Relaxed structures: Pd3In

Biaxial strain was applied to Pd3In in the (110) plane. Positive strain is tensile. The atoms and the rest of the lattice relaxed, so that the only stress is the imposed one.

Pd3In (Pm-3m), relaxed in r2SCAN (VASP):
{"group": "Pm-3m", "cell": {"a": 4.006}, "sites": [["In", "1a", 0, 0, 0], ["Pd", "3c", 0, 0.5, 0.5]]}

Pd3In (Pm-3m), relaxed in rSCAN (VASP):
{"group": "Pm-3m", "cell": {"a": 4.002}, "sites": [["In", "1a", 0, 0, 0], ["Pd", "3c", 0, 0.5, 0.5]]}

Pd3In (Pm-3m), relaxed in SCAN+rVV10 (VASP):
{"group": "Pm-3m", "cell": {"a": 3.975}, "sites": [["In", "1a", 0, 0, 0], ["Pd", "3c", 0, 0.5, 0.5]]}

Pd3In (Pm-3m), +1.2% biaxial strain in the (110) plane, relaxed in r2SCAN (VASP):
{"group": "Cmmm", "cell": {"a": 5.598, "b": 5.733, "c": 4.054}, "sites": [["In", "2a", 0, 0, 0], ["Pd", "2b", 0, 0.5, 0], ["Pd", "4f", 0.25, 0.25, 0.5]]}

Pd3In (Pm-3m), +1.2% biaxial strain in the (110) plane, relaxed in PBEsol (GPAW):
{"group": "Cmmm", "cell": {"a": 5.549, "b": 5.683, "c": 4.018}, "sites": [["In", "2a", 0, 0, 0], ["Pd", "2b", 0, 0.5, 0], ["Pd", "4f", 0.25, 0.25, 0.5]]}

Pd3In (Pm-3m), +1.2% biaxial strain in the (110) plane, relaxed in rSCAN (VASP):
{"group": "Cmmm", "cell": {"a": 5.592, "b": 5.728, "c": 4.05}, "sites": [["In", "2a", 0, 0, 0], ["Pd", "2b", 0, 0.5, 0], ["Pd", "4f", 0.25, 0.25, 0.5]]}

Pd3In (Pm-3m), +1.2% biaxial strain in the (110) plane, relaxed in SCAN+rVV10 (VASP):
{"group": "Cmmm", "cell": {"a": 5.553, "b": 5.689, "c": 4.023}, "sites": [["In", "2a", 0, 0, 0], ["Pd", "2b", 0, 0.5, 0], ["Pd", "4f", 0.25, 0.25, 0.5]]}

Pd3In (Pm-3m), +1.2% biaxial strain in the (110) plane, relaxed in LDA (SIESTA):
{"group": "Cmmm", "cell": {"a": 5.495, "b": 5.627, "c": 3.979}, "sites": [["In", "2a", 0, 0, 0], ["Pd", "2b", 0, 0.5, 0], ["Pd", "4f", 0.25, 0.25, 0.5]]}

Pd3In (Pm-3m), +2.4% biaxial strain in the (110) plane, relaxed in r2SCAN (VASP):
{"group": "Cmmm", "cell": {"a": 5.538, "b": 5.8, "c": 4.102}, "sites": [["In", "2a", 0, 0, 0], ["Pd", "2b", 0, 0.5, 0], ["Pd", "4f", 0.25, 0.25, 0.5]]}

Pd3In (Pm-3m), +2.4% biaxial strain in the (110) plane, relaxed in PBEsol (GPAW):
{"group": "Cmmm", "cell": {"a": 5.492, "b": 5.75, "c": 4.066}, "sites": [["In", "2a", 0, 0, 0], ["Pd", "2b", 0, 0.5, 0], ["Pd", "4f", 0.25, 0.25, 0.5]]}

Pd3In (Pm-3m), +2.4% biaxial strain in the (110) plane, relaxed in rSCAN (VASP):
{"group": "Cmmm", "cell": {"a": 5.533, "b": 5.796, "c": 4.098}, "sites": [["In", "2a", 0, 0, 0], ["Pd", "2b", 0, 0.5, 0], ["Pd", "4f", 0.25, 0.25, 0.5]]}

Pd3In (Pm-3m), +2.4% biaxial strain in the (110) plane, relaxed in SCAN+rVV10 (VASP):
{"group": "Cmmm", "cell": {"a": 5.495, "b": 5.756, "c": 4.07}, "sites": [["In", "2a", 0, 0, 0], ["Pd", "2b", 0, 0.5, 0], ["Pd", "4f", 0.25, 0.25, 0.5]]}

Pd3In (Pm-3m), +2.4% biaxial strain in the (110) plane, relaxed in LDA (SIESTA):
{"group": "Cmmm", "cell": {"a": 5.438, "b": 5.694, "c": 4.026}, "sites": [["In", "2a", 0, 0, 0], ["Pd", "2b", 0, 0.5, 0], ["Pd", "4f", 0.25, 0.25, 0.5]]}

Pd3In (Pm-3m), +3.6% biaxial strain in the (110) plane, relaxed in r2SCAN (VASP):
{"group": "Cmmm", "cell": {"a": 5.485, "b": 5.868, "c": 4.15}, "sites": [["In", "2a", 0, 0, 0], ["Pd", "2b", 0, 0.5, 0], ["Pd", "4f", 0.25, 0.25, 0.5]]}

Pd3In (Pm-3m), +3.6% biaxial strain in the (110) plane, relaxed in PBEsol (GPAW):
{"group": "Cmmm", "cell": {"a": 5.442, "b": 5.818, "c": 4.114}, "sites": [["In", "2a", 0, 0, 0], ["Pd", "2b", 0, 0.5, 0], ["Pd", "4f", 0.25, 0.25, 0.5]]}

Pd3In (Pm-3m), +3.6% biaxial strain in the (110) plane, relaxed in rSCAN (VASP):
{"group": "Cmmm", "cell": {"a": 5.48, "b": 5.864, "c": 4.146}, "sites": [["In", "2a", 0, 0, 0], ["Pd", "2b", 0, 0.5, 0], ["Pd", "4f", 0.25, 0.25, 0.5]]}

Pd3In (Pm-3m), +3.6% biaxial strain in the (110) plane, relaxed in SCAN+rVV10 (VASP):
{"group": "Cmmm", "cell": {"a": 5.444, "b": 5.824, "c": 4.118}, "sites": [["In", "2a", 0, 0, 0], ["Pd", "2b", 0, 0.5, 0], ["Pd", "4f", 0.25, 0.25, 0.5]]}

Pd3In (Pm-3m), +3.6% biaxial strain in the (110) plane, relaxed in LDA (SIESTA):
{"group": "Cmmm", "cell": {"a": 5.389, "b": 5.761, "c": 4.073}, "sites": [["In", "2a", 0, 0, 0], ["Pd", "2b", 0, 0.5, 0], ["Pd", "4f", 0.25, 0.25, 0.5]]}

Pd3In (Pm-3m), +3.6% biaxial strain in the (110) plane, other dimensions held, relaxed in r2SCAN (VASP):
{"group": "Cmmm", "cell": {"a": 5.665, "b": 5.868, "c": 4.15}, "sites": [["In", "2a", 0, 0, 0], ["Pd", "2b", 0, 0.5, 0], ["Pd", "4f", 0.25, 0.25, 0.5]]}

Pd3In (Pm-3m), +3.6% biaxial strain in the (110) plane, other dimensions held, relaxed in PBEsol (GPAW):
{"group": "Cmmm", "cell": {"a": 5.616, "b": 5.818, "c": 4.114}, "sites": [["In", "2a", 0, 0, 0], ["Pd", "2b", 0, 0.5, 0], ["Pd", "4f", 0.25, 0.25, 0.5]]}

Pd3In (Pm-3m), +3.6% biaxial strain in the (110) plane, other dimensions held, relaxed in rSCAN (VASP):
{"group": "Cmmm", "cell": {"a": 5.66, "b": 5.864, "c": 4.146}, "sites": [["In", "2a", 0, 0, 0], ["Pd", "2b", 0, 0.5, 0], ["Pd", "4f", 0.25, 0.25, 0.5]]}

Pd3In (Pm-3m), +3.6% biaxial strain in the (110) plane, other dimensions held, relaxed in SCAN+rVV10 (VASP):
{"group": "Cmmm", "cell": {"a": 5.621, "b": 5.824, "c": 4.118}, "sites": [["In", "2a", 0, 0, 0], ["Pd", "2b", 0, 0.5, 0], ["Pd", "4f", 0.25, 0.25, 0.5]]}

Pd3In (Pm-3m), +3.6% biaxial strain in the (110) plane, other dimensions held, relaxed in LDA (SIESTA):
{"group": "Cmmm", "cell": {"a": 5.56, "b": 5.761, "c": 4.073}, "sites": [["In", "2a", 0, 0, 0], ["Pd", "2b", 0, 0.5, 0], ["Pd", "4f", 0.25, 0.25, 0.5]]}
